Crystal record: Sc2OsAg (P4/mmm)

This crystal was built from Sc2FeAg (P4/mmm) by replacing Fe by Os.

Structure relaxed by PBEsol in the program VASP. Also run on that structure: the hybrid HSE06 (VASP) and the hybrid HSE12s (VASP). Relaxed separately: the machine-learned potential SevenNet-0.

Computing times, on virtual CPUs of a shared Intel Xeon server
Method | k-points | One run
PBEsol (VASP) | 13×13×6 | not given
r2SCAN (GPAW) | 13×13×6 | 2.5 min on 8 CPUs
TM (VASP) | 13×13×6 | not given
HSE06 (VASP) | 10×10×6 | not given
HSE12s (VASP) | 10×10×6 | not given
RPA@PBEsol (VASP) | n/a | not given
SevenNet-0 | n/a | under 1 s on 1 CPU
One run is the wall time to compute the 4-atom cell from scratch, at fixed geometry with those k-points, plus any analysis of its bands, orbitals and charges, which differs between methods. HSE06 (VASP) takes its exact exchange from every second k-point along each axis. The RPA's time for a cell covers about twenty starts of its program, on the primitive cell and several k-meshes, which count as one run.

The Fermi velocity is from interpolated bands, which at times puts it 10 to 20% too low. HSE06 tends to make a metal's bands too wide and its moments too large, so a GGA is often nearer to measurement. HSE12s tends to make a metal's bands too wide and its moments too large, so a GGA is often nearer to measurement. HSE12s is a refit of the screened hybrid HSE06, with more exact exchange of half the range. The density of states is a broadened average over interpolated bands, and can be 20% or more from the value at the Fermi level itself.

The crystal is tetragonal (P4/mmm). Its primitive cell in POSCAR format:
Sc2OsAg
1.0
3.203 0 0
0 3.203 0
0 0 6.9417
Sc Os Ag
2 1 1
Direct
0 0 0.2219
0 0 0.7781
0.5 0.5 0
0.5 0.5 0.5

Property | Method and value
Formation energy (eV/atom) | PBEsol gives −0.441, SevenNet-0 gives −0.448
Volume per atom (Å³) | PBEsol gives 17.80, SevenNet-0 gives 18.51
Bulk modulus (GPa) | SevenNet-0 gives 104
Density of states at E_F (states/eV per atom) | PBEsol gives 0.48, HSE06 gives 0.35, HSE12s gives 0.37
Mean Fermi velocity (10⁵ m/s) | PBEsol gives 5.4, HSE06 gives 7.2, HSE12s gives 6.9

It has no band gap in PBEsol. It has none in HSE06 or HSE12s either.

At 0 K, SevenNet-0 finds no imaginary vibration in a supercell of 16 atoms. The RPA's numerical error is about 5 meV per atom in a crystal with a clear gap and 15 in one without (40 in a magnetic metal), or at times three times that, so it doesn't resolve smaller differences. In RPA@PBEsol (VASP), at the PBEsol geometry and so with some strain energy, this crystal's formation energy from the elements is −0.411 eV/atom.